Relaxed structures: SiGe

Shear strain was applied to SiGe between [001] and [110]. The strain is the decrease of the right angle between them, in hundredths of a radian. Only the atoms relaxed in the strained cells.

SiGe (F-43m), relaxed in r2SCANh (VASP):
{"group": "F-43m", "cell": {"a": 5.532}, "sites": [["Ge", "4a", 0, 0, 0], ["Si", "4d", 0.25, 0.25, 0.75]]}

SiGe (F-43m), +1.2% shear strain between [001] and [110], relaxed in r2SCAN (VASP):
{"group": "Cm", "cell": {"a": 6.751, "b": 3.92, "c": 3.92, "beta": 124.81}, "sites": [["Ge", "2a", 0.5, 0.5, 0.001], ["Si", "2a", 0.25, 0, 0.749]]}

SiGe (F-43m), +1.2% shear strain between [001] and [110], relaxed in PBEsol (VASP):
{"group": "Cm", "cell": {"a": 6.745, "b": 3.917, "c": 3.917, "beta": 124.81}, "sites": [["Ge", "2a", 0, 0, 0.9989], ["Si", "2a", 0.25, 0.5, 0.2511]]}

SiGe (F-43m), +1.2% shear strain between [001] and [110], relaxed in r2SCANh (VASP):
{"group": "Cm", "cell": {"a": 6.737, "b": 3.912, "c": 3.912, "beta": 124.81}, "sites": [["Ge", "2a", 0.5, 0.5, 0.0011], ["Si", "2a", 0.25, 0, 0.7489]]}

SiGe (F-43m), +1.2% shear strain between [001] and [110], relaxed in HSE06 (VASP):
{"group": "Cm", "cell": {"a": 6.756, "b": 3.923, "c": 3.923, "beta": 124.81}, "sites": [["Ge", "2a", 0, 0, 0.999], ["Si", "2a", 0.25, 0.5, 0.251]]}

SiGe (F-43m), +2.4% shear strain between [001] and [110], relaxed in r2SCAN (VASP):
{"group": "Cm", "cell": {"a": 6.713, "b": 3.92, "c": 3.92, "beta": 124.35}, "sites": [["Ge", "2a", 0.4999, 0.5, 0.002], ["Si", "2a", 0.2501, 0, 0.748]]}

SiGe (F-43m), +2.4% shear strain between [001] and [110], relaxed in PBEsol (VASP):
{"group": "Cm", "cell": {"a": 6.707, "b": 3.917, "c": 3.917, "beta": 124.35}, "sites": [["Ge", "2a", 0.0001, 0, 0.9978], ["Si", "2a", 0.2499, 0.5, 0.2522]]}

SiGe (F-43m), +2.4% shear strain between [001] and [110], relaxed in r2SCANh (VASP):
{"group": "Cm", "cell": {"a": 6.699, "b": 3.912, "c": 3.912, "beta": 124.35}, "sites": [["Ge", "2a", 0.4999, 0.5, 0.0021], ["Si", "2a", 0.2501, 0, 0.7479]]}

SiGe (F-43m), +2.4% shear strain between [001] and [110], relaxed in HSE06 (VASP):
{"group": "Cm", "cell": {"a": 6.718, "b": 3.923, "c": 3.923, "beta": 124.35}, "sites": [["Ge", "2a", 0.0001, 0, 0.9979], ["Si", "2a", 0.2499, 0.5, 0.2521]]}

SiGe (F-43m), +3.6% shear strain between [001] and [110], relaxed in r2SCAN (VASP):
{"group": "Cm", "cell": {"a": 6.674, "b": 3.92, "c": 3.921, "beta": 123.88}, "sites": [["Ge", "2a", 0.4999, 0.5, 0.003], ["Si", "2a", 0.2501, 0, 0.747]]}

SiGe (F-43m), +3.6% shear strain between [001] and [110], relaxed in PBEsol (VASP):
{"group": "Cm", "cell": {"a": 6.669, "b": 3.917, "c": 3.917, "beta": 123.88}, "sites": [["Ge", "2a", 0.0001, 0, 0.9968], ["Si", "2a", 0.2499, 0.5, 0.2532]]}

SiGe (F-43m), +3.6% shear strain between [001] and [110], relaxed in r2SCANh (VASP):
{"group": "Cm", "cell": {"a": 6.66, "b": 3.912, "c": 3.912, "beta": 123.88}, "sites": [["Ge", "2a", 0.4999, 0.5, 0.003], ["Si", "2a", 0.2501, 0, 0.747]]}

SiGe (F-43m), +3.6% shear strain between [001] and [110], relaxed in HSE06 (VASP):
{"group": "Cm", "cell": {"a": 6.679, "b": 3.923, "c": 3.923, "beta": 123.88}, "sites": [["Ge", "2a", 0.0001, 0, 0.997], ["Si", "2a", 0.2499, 0.5, 0.253]]}
